Monoclinic Ag8Al3 from first principles

The starting structure is a calculated one from the Alexandria database (agm005536473).

r2SCAN: meta-GGA DFT (our DFT code), gave the structure
PBEsol: plane-wave DFT (our DFT code), relaxed for itself
MACE-MPA-0: machine-learned potential, relaxed for itself
MS1: meta-GGA DFT (VASP), relaxed for itself

Computing times, on virtual CPUs of a shared AMD EPYC server
Method | k-points | One run
r2SCAN (our DFT code) | 9×9×3 | 97 s on 1 CPU
r2SCAN (VASP) | 9×9×3 | not given
PBEsol (our DFT code) | 9×9×3 | 65 s on 1 CPU
r2SCAN+D3(BJ)-ATM+SOC (our DFT code) | 9×9×3 | 90 s on 8 CPUs
MS1 (VASP) | 9×9×3 | not given
HSE06 (our DFT code) | 9×9×3 | 72 s on 8 CPUs
MACE-MPA-0 | n/a | under 1 s on 1 CPU
One run is the wall time to compute the 11-atom cell from scratch, at fixed geometry with those k-points, plus any analysis of its bands, orbitals and charges, which differs between methods.

MS1 is a meta-GGA “made simple”, with one fitted parameter. The density of states is a broadened average over interpolated bands, and can be 20% or more from the value at the Fermi level itself.

data_Ag8Al3
_symmetry_space_group_name_H-M 'C2/m'
_symmetry_Int_Tables_number 12
_cell_length_a 9.203
_cell_length_b 3.893
_cell_length_c 10.571
_cell_angle_alpha 90
_cell_angle_beta 105.7
_cell_angle_gamma 90
loop_
_atom_site_label
_atom_site_fract_x
_atom_site_fract_y
_atom_site_fract_z
Al1 0 0 0
Al2 0.0947 0 0.6371
Ag1 0.184 0 0.2744
Ag2 0.7215 0 0.0888
Ag3 0.3694 0 0.5445
Ag4 0.4535 0 0.1829

Property | Method and value
Formation energy (eV/atom) | r2SCAN gives −0.036, PBEsol gives −0.102, MACE-MPA-0 gives −0.062, MS1 gives −0.150
Volume per atom (Å³) | r2SCAN gives 16.57, PBEsol gives 16.16, MACE-MPA-0 gives 17.08, MS1 gives 16.30
Bulk modulus (GPa) | PBEsol gives 119, MACE-MPA-0 gives 85
Density of states within 0.4 eV of E_F (states/eV per atom) | r2SCAN gives 0.26, PBEsol gives 0.27, MS1 gives 0.26
Highest phonon at Γ (cm⁻¹) | PBEsol gives 239, MACE-MPA-0 gives 203

It has no band gap in r2SCAN. It has none in HSE06 either.

At 0 K, MACE-MPA-0 finds no imaginary vibration in a supercell of 44 atoms.